Relaxed structures: Ba3Ti2S6

Biaxial strain was applied to Ba3Ti2S6 in the (001) plane. Positive strain is tensile. Indices refer to the conventional cell of the ordered crystal (I4/mmm). The atoms and the rest of the lattice relaxed, so that the only stress is the imposed one.

Ba3Ti2S6 (I4/mmm), spin-polarized, relaxed in PBEsol:
{"group": "I4/mmm", "cell": {"a": 4.719, "c": 24.251}, "sites": [["Ba", "2a", 0, 0, 0], ["Ba", "4e", 0, 0, 0.1755], ["S", "4e", 0, 0, 0.3038], ["S", "8g", 0, 0.5, 0.0851], ["Ti", "4e", 0, 0, 0.3984]]}

Ba3Ti2S6 (I4/mmm), -1% biaxial strain in the (001) plane, spin-polarized, relaxed in PBEsol:
{"group": "I4/mmm", "cell": {"a": 4.672, "c": 24.404}, "sites": [["Ba", "2a", 0, 0, 0], ["Ba", "4e", 0, 0, 0.1759], ["S", "4e", 0, 0, 0.3037], ["S", "8g", 0, 0.5, 0.085], ["Ti", "4e", 0, 0, 0.3979]]}

Ba3Ti2S6 (I4/mmm), -1% biaxial strain in the (001) plane, spin-polarized, relaxed in r2SCAN (doubtful):
{"group": "I4/mmm", "cell": {"a": 4.738, "c": 24.957}, "sites": [["Ba", "2a", 0, 0, 0], ["Ba", "4e", 0, 0, 0.1772], ["S", "4e", 0, 0, 0.3039], ["S", "8g", 0, 0.5, 0.0852], ["Ti", "4e", 0, 0, 0.3974]]}

Ba3Ti2S6 (I4/mmm), -1% biaxial strain in the (001) plane, spin-polarized, relaxed in HSE06 (doubtful):
{"group": "I4/mmm", "cell": {"a": 4.711, "c": 24.748}, "sites": [["Ba", "2a", 0, 0, 0], ["Ba", "4e", 0, 0, 0.176], ["S", "4e", 0, 0, 0.3047], ["S", "8g", 0, 0.5, 0.0856], ["Ti", "4e", 0, 0, 0.3981]]}

Ba3Ti2S6 (I4/mmm), -0.5% biaxial strain in the (001) plane, spin-polarized, relaxed in PBEsol:
{"group": "I4/mmm", "cell": {"a": 4.696, "c": 24.327}, "sites": [["Ba", "2a", 0, 0, 0], ["Ba", "4e", 0, 0, 0.1757], ["S", "4e", 0, 0, 0.3037], ["S", "8g", 0, 0.5, 0.0851], ["Ti", "4e", 0, 0, 0.3981]]}

Ba3Ti2S6 (I4/mmm), -0.5% biaxial strain in the (001) plane, spin-polarized, relaxed in r2SCAN (doubtful):
{"group": "I4/mmm", "cell": {"a": 4.762, "c": 24.883}, "sites": [["Ba", "2a", 0, 0, 0], ["Ba", "4e", 0, 0, 0.177], ["S", "4e", 0, 0, 0.3039], ["S", "8g", 0, 0.5, 0.0852], ["Ti", "4e", 0, 0, 0.3976]]}

Ba3Ti2S6 (I4/mmm), -0.5% biaxial strain in the (001) plane, spin-polarized, relaxed in HSE06 (doubtful):
{"group": "I4/mmm", "cell": {"a": 4.734, "c": 24.67}, "sites": [["Ba", "2a", 0, 0, 0], ["Ba", "4e", 0, 0, 0.1759], ["S", "4e", 0, 0, 0.3047], ["S", "8g", 0, 0.5, 0.0856], ["Ti", "4e", 0, 0, 0.3983]]}

Ba3Ti2S6 (I4/mmm), +0.5% biaxial strain in the (001) plane, spin-polarized, relaxed in PBEsol:
{"group": "I4/mmm", "cell": {"a": 4.743, "c": 24.178}, "sites": [["Ba", "2a", 0, 0, 0], ["Ba", "4e", 0, 0, 0.1753], ["S", "4e", 0, 0, 0.3038], ["S", "8g", 0, 0.5, 0.0851], ["Ti", "4e", 0, 0, 0.3987]]}

Ba3Ti2S6 (I4/mmm), +0.5% biaxial strain in the (001) plane, spin-polarized, relaxed in r2SCAN (doubtful):
{"group": "I4/mmm", "cell": {"a": 4.81, "c": 24.745}, "sites": [["Ba", "2a", 0, 0, 0], ["Ba", "4e", 0, 0, 0.1767], ["S", "4e", 0, 0, 0.3039], ["S", "8g", 0, 0.5, 0.0852], ["Ti", "4e", 0, 0, 0.3979]]}

Ba3Ti2S6 (I4/mmm), +1% biaxial strain in the (001) plane, spin-polarized, relaxed in PBEsol:
{"group": "I4/mmm", "cell": {"a": 4.767, "c": 24.107}, "sites": [["Ba", "2a", 0, 0, 0], ["Ba", "4e", 0, 0, 0.1751], ["S", "4e", 0, 0, 0.3038], ["S", "8g", 0, 0.5, 0.0851], ["Ti", "4e", 0, 0, 0.3988]]}

Ba3Ti2S6 (I4/mmm), +1% biaxial strain in the (001) plane, spin-polarized, relaxed in r2SCAN (doubtful):
{"group": "I4/mmm", "cell": {"a": 4.834, "c": 24.677}, "sites": [["Ba", "2a", 0, 0, 0], ["Ba", "4e", 0, 0, 0.1765], ["S", "4e", 0, 0, 0.3039], ["S", "8g", 0, 0.5, 0.0852], ["Ti", "4e", 0, 0, 0.398]]}

Ba3Ti2S6 (I4/mmm), +1% biaxial strain in the (001) plane, other dimensions held, spin-polarized, relaxed in PBEsol:
{"group": "I4/mmm", "cell": {"a": 4.767, "c": 24.251}, "sites": [["Ba", "2a", 0, 0, 0], ["Ba", "4e", 0, 0, 0.1751], ["S", "4e", 0, 0, 0.3039], ["S", "8g", 0, 0.5, 0.0853], ["Ti", "4e", 0, 0, 0.3985]]}

Ba3Ti2S6 (I4/mmm), +1% biaxial strain in the (001) plane, other dimensions held, spin-polarized, relaxed in r2SCAN (doubtful):
{"group": "I4/mmm", "cell": {"a": 4.834, "c": 24.812}, "sites": [["Ba", "2a", 0, 0, 0], ["Ba", "4e", 0, 0, 0.1765], ["S", "4e", 0, 0, 0.3039], ["S", "8g", 0, 0.5, 0.0853], ["Ti", "4e", 0, 0, 0.3977]]}
